HfNb2C3 (Immm)

This crystal was modelled from HfC (Fm-3m) by replacing 66.7% of the Hf by Nb in an ordered pattern.

PBEsol: plane-wave DFT (VASP), gave the structure
PET-OMat-S: machine-learned potential, relaxed for itself

Computing times, on virtual CPUs of a shared server
Method | k-points | Work | Runs | Total CPU time
PBEsol (VASP) | 12×12×12 | 4 cells of 6 atoms, relaxed, some with phonons and plasma energy | 58 | 19 h
PET-OMat-S | n/a | 4 cells of 6 atoms, relaxed, some with phonons and elastic constants | 93 | 0.6 min
This crystal was computed as one of a series. A total includes any relaxation, mostly from another method's geometry, and further runs for band edges, spin states, other properties or references, whose cells and meshes can differ.

The formation energy's elemental references include diamond-cubic C. The plasma energy is the unscreened one, from the bands' slopes on the Fermi surface, which was sampled on a fine grid of its own, and not on the k-mesh. It is not the plasmon's energy, which is shifted by transitions between bands. Among metals that have been measured, Drude fits to optical data mostly come within 10% of such values for simple and noble metals. They are up to about 40% lower for transition metals and their compounds, and lower still for strongly correlated ones. The mean over directions is a root mean square. Spin-orbit coupling can matter with Hf: in tests on metals with 5d elements, it lowered the plasma energy by 5% typically and 17% at most. The product ρλ of resistivity and mean free path follows from the Fermi surface alone, which was sampled on a fine grid of its own, and not on the k-mesh. It assumes one mean free path λ for all electrons, and gives neither ρ nor λ by itself. The smaller it is, the less resistivity a thin film's or wire's surfaces add. As a guide to real films it is rough: among metals that have been measured, fits to resistivity against thickness match it for some, and are larger for most, at times tenfold. The mean over directions is a harmonic one. Spin-orbit coupling can matter with Hf: in tests on W and Pt, it raised ρλ by 10 to 25%.

Orthorhombic, Immm (No. 71), with a = 3.178 Å, b = 4.499 Å, c = 9.534 Å
C 2b (1/2, 0, 0), 4j (0, 1/2, 0.169)
Nb 4i (0, 0, 0.165)
Hf 2c (0, 0, 1/2)

Method | Formation energy (eV/atom) | Volume per atom (Å³) | Drude plasma energy (mean over directions), in eV | Resistivity times mean free path, ρλ (mean over directions), in 10⁻¹⁶ Ω m²
PBEsol | −0.786 | 11.36 | 6.03 | 10.1
PET-OMat-S | −0.701 | 11.76 | n/a | n/a

It has no band gap in PBEsol, and the states at the Fermi level are mainly Nb d and C p.

At 0 K, PBEsol finds no imaginary vibration at the zone centre. Its PBEsol energy of mixing from HfC and NbC in the Fm-3m structure is −14 meV/atom.